Relaxed structures: SrMn2BiO6

In SrMn2BiO6, the spins of the Mn atoms were started parallel, alternating in sign from one plane of Mn to the next, or absent. Indices refer to the conventional cell of the ordered crystal (I4mm). On the cubic axes of the simpler crystal in which Sr and Bi aren't told apart, (101) is of the type {111}. The atoms, the lattice and the sizes of the moments relaxed in each state.

SrMn2BiO6 (I4mm), spins ferromagnetic, unstable to distortion according to a learned potential, relaxed in PBEsol (VASP):
{"group": "I4mm", "cell": {"a": 5.426, "c": 7.76}, "sites": [["Bi", "2a", 0, 0, 0.5111], ["Mn", "4b", 0, 0.5, 0.2169], ["O", "4b", 0, 0.5, 0.4584], ["O", "8c", 0.2397, 0.2397, 0.6982], ["Sr", "2a", 0, 0, 0.9711]]}

SrMn2BiO6 (I4mm), spins ferromagnetic, unstable to distortion according to a learned potential, relaxed in LDA (our DFT code):
{"group": "I4mm", "cell": {"a": 5.352, "c": 7.65}, "sites": [["Bi", "2a", 0, 0, 0.508], ["Mn", "4b", 0, 0.5, 0.2167], ["O", "4b", 0, 0.5, 0.4589], ["O", "8c", 0.2403, 0.2403, 0.6989], ["Sr", "2a", 0, 0, 0.9706]]}

SrMn2BiO6 (started in I4mm), spins alternating (101) planes, relaxed in PBEsol (VASP):
{"group": "Imm2", "cell": {"a": 5.426, "b": 5.479, "c": 7.622}, "sites": [["Bi", "2a", 0, 0, 0.5106], ["Mn", "2b", 0, 0.5, 0.2137], ["Mn", "2b", 0, 0.5, 0.7149], ["O", "2b", 0, 0.5, 0.4568], ["O", "2b", 0, 0.5, 0.9607], ["O", "8e", 0.2432, 0.2346, 0.6994], ["Sr", "2a", 0, 0, 0.9712]]}

SrMn2BiO6 (started in I4mm), spins alternating (101) planes, relaxed in LDA (our DFT code):
{"group": "Imm2", "cell": {"a": 5.376, "b": 5.397, "c": 7.476}, "sites": [["Bi", "2a", 0, 0, 0.5074], ["Mn", "2b", 0, 0.5, 0.2142], ["Mn", "2b", 0, 0.5, 0.7142], ["O", "2b", 0, 0.5, 0.4589], ["O", "2b", 0, 0.5, 0.9601], ["O", "8e", 0.2422, 0.2356, 0.7], ["Sr", "2a", 0, 0, 0.9709]]}

SrMn2BiO6 (I4mm), no spin, relaxed in PBEsol (VASP):
{"group": "I4mm", "cell": {"a": 5.489, "c": 7.261}, "sites": [["Bi", "2a", 0, 0, 0.5084], ["Mn", "4b", 0, 0.5, 0.2146], ["O", "4b", 0, 0.5, 0.4603], ["O", "8c", 0.2364, 0.2364, 0.698], ["Sr", "2a", 0, 0, 0.9754]]}

SrMn2BiO6 (I4mm), no spin, relaxed in LDA (our DFT code):
{"group": "I4mm", "cell": {"a": 5.412, "c": 7.195}, "sites": [["Bi", "2a", 0, 0, 0.5057], ["Mn", "4b", 0, 0.5, 0.2146], ["O", "4b", 0, 0.5, 0.4608], ["O", "8c", 0.2373, 0.2373, 0.6986], ["Sr", "2a", 0, 0, 0.9745]]}
